Relaxed structures: Nb2WSi6

In Nb2WSi6, a fraction x of the Si atoms was replaced by Ge. Every composition used one cell of 9 atoms with 6 of these sites, and the atoms and the lattice relaxed.

Nb2WSi6 (C222), relaxed in PBEsol (our DFT code):
{"group": "C222", "cell": {"a": 4.704, "b": 8.211, "c": 6.526}, "sites": [["Nb", "4k", 0.25, 0.25, 0.6668], ["Si", "4g", 0, 0.3387, 0], ["Si", "8l", 0.2405, 0.4208, 0.3316], ["W", "2a", 0, 0, 0]]}

Nb2WSi6 (C222), relaxed in r2SCAN+SOC (our DFT code):
{"group": "C222", "cell": {"a": 4.718, "b": 8.251, "c": 6.53}, "sites": [["Nb", "4k", 0.25, 0.25, 0.6668], ["Si", "4g", 0, 0.3396, 0], ["Si", "8l", 0.2395, 0.4216, 0.3316], ["W", "2a", 0, 0, 0]]}

Nb2WSi6 (C222), relaxed in mBEEF (VASP):
{"group": "C222", "cell": {"a": 4.688, "b": 8.199, "c": 6.479}, "sites": [["Nb", "4k", 0.25, 0.25, 0.6665], ["Si", "4g", 0, 0.3391, 0], ["Si", "8l", 0.2389, 0.4218, 0.3313], ["W", "2a", 0, 0, 0]]}

Nb2WSi6 (C222), relaxed in HSE06 (our DFT code):
{"group": "C222", "cell": {"a": 4.711, "b": 8.236, "c": 6.506}, "sites": [["Nb", "4k", 0.25, 0.25, 0.6665], ["Si", "4g", 0, 0.3391, 0], ["Si", "8l", 0.2397, 0.4215, 0.3318], ["W", "2a", 0, 0, 0]]}

Nb2WSi6 (C222), relaxed in HSEsol (our DFT code):
{"group": "C222", "cell": {"a": 4.686, "b": 8.19, "c": 6.481}, "sites": [["Nb", "4k", 0.25, 0.25, 0.6666], ["Si", "4g", 0, 0.339, 0], ["Si", "8l", 0.2399, 0.4214, 0.3319], ["W", "2a", 0, 0, 0]]}

Nb2WSi4Ge2 (C2), relaxed in PBEsol (our DFT code):
{"group": "C2", "cell": {"a": 4.763, "b": 8.311, "c": 6.595, "beta": 90.14}, "sites": [["Ge", "4c", 0.2432, 0.4192, 0.3334], ["Nb", "4c", 0.25, 0.7482, 0.3306], ["Si", "2a", 0, 0.3372, 0], ["Si", "2a", 0, 0.6612, 0], ["Si", "4c", 0.2409, 0.5825, 0.6736], ["W", "2a", 0, 0.0019, 0]]}

Nb2WSi3Ge3 (C2), relaxed in PBEsol (our DFT code):
{"group": "C2", "cell": {"a": 4.797, "b": 8.368, "c": 6.618, "beta": 90.03}, "sites": [["Ge", "2a", 0, 0.664, 0], ["Ge", "4c", 0.243, 0.4195, 0.332], ["Nb", "4c", 0.2478, 0.249, 0.6663], ["Si", "2a", 0, 0.3366, 0], ["Si", "4c", 0.2443, 0.5802, 0.6693], ["W", "2a", 0, 0.002, 0]]}

Nb2WSi3Ge3 (C2), relaxed in r2SCAN+SOC (our DFT code):
{"group": "C2", "cell": {"a": 4.82, "b": 8.423, "c": 6.627, "beta": 90.03}, "sites": [["Ge", "2a", 0, 0.6634, 0], ["Ge", "4c", 0.2423, 0.4201, 0.3319], ["Nb", "4c", 0.2478, 0.2489, 0.6663], ["Si", "2a", 0, 0.3373, 0], ["Si", "4c", 0.2435, 0.5796, 0.6695], ["W", "2a", 0, 0.002, 0]]}

Nb2WSi3Ge3 (C2), relaxed in mBEEF (VASP):
{"group": "C2", "cell": {"a": 4.777, "b": 8.33, "c": 6.608, "beta": 90.0}, "sites": [["Ge", "2a", 0, 0.3357, 0], ["Ge", "4c", 0.2453, 0.5813, 0.6676], ["Nb", "4c", 0.2472, 0.7511, 0.3333], ["Si", "2a", 0, 0.662, 0], ["Si", "4c", 0.2438, 0.42, 0.3302], ["W", "2a", 0, 0.9976, 0]]}

Nb2WSi3Ge3 (C2), relaxed in HSE06 (our DFT code):
{"group": "C2", "cell": {"a": 4.806, "b": 8.397, "c": 6.605, "beta": 90.03}, "sites": [["Ge", "2a", 0, 0.6636, 0], ["Ge", "4c", 0.2423, 0.4201, 0.3322], ["Nb", "4c", 0.248, 0.2491, 0.6661], ["Si", "2a", 0, 0.3369, 0], ["Si", "4c", 0.2434, 0.5796, 0.6691], ["W", "2a", 0, 0.0018, 0]]}

Nb2WSi3Ge3 (C2), relaxed in HSEsol (our DFT code):
{"group": "C2", "cell": {"a": 4.775, "b": 8.341, "c": 6.571, "beta": 90.02}, "sites": [["Ge", "2a", 0, 0.6636, 0], ["Ge", "4c", 0.2425, 0.42, 0.3322], ["Nb", "4c", 0.248, 0.2491, 0.6661], ["Si", "2a", 0, 0.3371, 0], ["Si", "4c", 0.2433, 0.5796, 0.669], ["W", "2a", 0, 0.0018, 0]]}

Nb2WSiGe5 (C2), relaxed in PBEsol (our DFT code):
{"group": "C2", "cell": {"a": 4.858, "b": 8.473, "c": 6.681, "beta": 90.09}, "sites": [["Ge", "2a", 0, 0.3351, 0], ["Ge", "4c", 0.2436, 0.5833, 0.6725], ["Ge", "4c", 0.2463, 0.4184, 0.3327], ["Nb", "4c", 0.2476, 0.7489, 0.3308], ["Si", "2a", 0, 0.6638, 0], ["W", "2a", 0, 0.9998, 0]]}

Nb2WGe6 (C222), relaxed in r2SCAN (our DFT code):
{"group": "C222", "cell": {"a": 4.922, "b": 8.592, "c": 6.718}, "sites": [["Ge", "4g", 0, 0.3345, 0], ["Ge", "8l", 0.2459, 0.4191, 0.3309], ["Nb", "4k", 0.25, 0.25, 0.6659], ["W", "2a", 0, 0, 0]]}

Nb2WGe6 (C222), relaxed in PBEsol (our DFT code):
{"group": "C222", "cell": {"a": 4.893, "b": 8.528, "c": 6.705}, "sites": [["Ge", "4g", 0, 0.3342, 0], ["Ge", "8l", 0.2465, 0.4186, 0.3312], ["Nb", "4k", 0.25, 0.25, 0.6661], ["W", "2a", 0, 0, 0]]}

Nb2WGe6 (C222), relaxed in r2SCAN+SOC (our DFT code):
{"group": "C222", "cell": {"a": 4.922, "b": 8.595, "c": 6.718}, "sites": [["Ge", "4g", 0, 0.3347, 0], ["Ge", "8l", 0.2459, 0.419, 0.331], ["Nb", "4k", 0.25, 0.25, 0.666], ["W", "2a", 0, 0, 0]]}

Nb2WGe6 (C222), relaxed in mBEEF (VASP):
{"group": "C222", "cell": {"a": 4.872, "b": 8.489, "c": 6.682}, "sites": [["Ge", "4g", 0, 0.3335, 0], ["Ge", "8l", 0.2483, 0.418, 0.3311], ["Nb", "4k", 0.25, 0.25, 0.6665], ["W", "2a", 0, 0, 0]]}

Nb2WGe6 (C222), relaxed in HSE06 (our DFT code):
{"group": "C222", "cell": {"a": 4.902, "b": 8.562, "c": 6.696}, "sites": [["Ge", "4g", 0, 0.3347, 0], ["Ge", "8l", 0.2457, 0.4191, 0.3314], ["Nb", "4k", 0.25, 0.25, 0.6658], ["W", "2a", 0, 0, 0]]}
